Relaxed structures: Fe3Al2Si

In Fe3Al2Si, every Si atom was replaced by Ge, Sn or Pb. Each began in the structure of Fe3Al2Si, and the atoms and the lattice relaxed within its symmetry.

Fe3Al2Si (P-3m1), spin-polarized, relaxed in WC (GPAW):
{"group": "P-3m1", "cell": {"a": 3.972, "c": 4.88}, "sites": [["Al", "2d", "1/3", "2/3", 0.8419], ["Fe", "1a", 0, 0, 0], ["Fe", "2d", "1/3", "2/3", 0.3455], ["Si", "1b", 0, 0, 0.5]]}

Fe3Al2Ge (P-3m1), spin-polarized, relaxed in WC (GPAW):
{"group": "P-3m1", "cell": {"a": 4.026, "c": 4.934}, "sites": [["Al", "2d", "1/3", "2/3", 0.847], ["Fe", "1a", 0, 0, 0], ["Fe", "2d", "1/3", "2/3", 0.3446], ["Ge", "1b", 0, 0, 0.5]]}

Fe3Al2Ge (P-3m1), spin-polarized, relaxed in r2SCAN (our DFT code) (doubtful):
{"group": "P-3m1", "cell": {"a": 4.041, "c": 4.938}, "sites": [["Al", "2d", "1/3", "2/3", 0.8491], ["Fe", "1a", 0, 0, 0], ["Fe", "2d", "1/3", "2/3", 0.3502], ["Ge", "1b", 0, 0, 0.5]]}

Fe3Al2Sn (P-3m1), spin-polarized, relaxed in WC (GPAW):
{"group": "P-3m1", "cell": {"a": 4.143, "c": 5.103}, "sites": [["Al", "2d", "1/3", "2/3", 0.8471], ["Fe", "1a", 0, 0, 0], ["Fe", "2d", "1/3", "2/3", 0.3274], ["Sn", "1b", 0, 0, 0.5]]}

Fe3Al2Pb (P-3m1), spin-polarized, relaxed in WC (GPAW):
{"group": "P-3m1", "cell": {"a": 4.18, "c": 5.22}, "sites": [["Al", "2d", "1/3", "2/3", 0.854], ["Fe", "1a", 0, 0, 0], ["Fe", "2d", "1/3", "2/3", 0.3204], ["Pb", "1b", 0, 0, 0.5]]}

Fe3Al2Ge (P-3m1), held on the lattice of Fe3Al2Si, spin-polarized, relaxed in WC (GPAW):
{"group": "P-3m1", "cell": {"a": 3.973, "c": 4.88}, "sites": [["Al", "2d", "1/3", "2/3", 0.8459], ["Fe", "1a", 0, 0, 0], ["Fe", "2d", "1/3", "2/3", 0.3434], ["Ge", "1b", 0, 0, 0.5]]}

Fe3Al2Ge (P-3m1), held on the lattice of Fe3Al2Si, spin-polarized, relaxed in r2SCAN (our DFT code):
{"group": "P-3m1", "cell": {"a": 3.961, "c": 4.864}, "sites": [["Al", "2d", "1/3", "2/3", 0.8468], ["Fe", "1a", 0, 0, 0], ["Fe", "2d", "1/3", "2/3", 0.3452], ["Ge", "1b", 0, 0, 0.5]]}
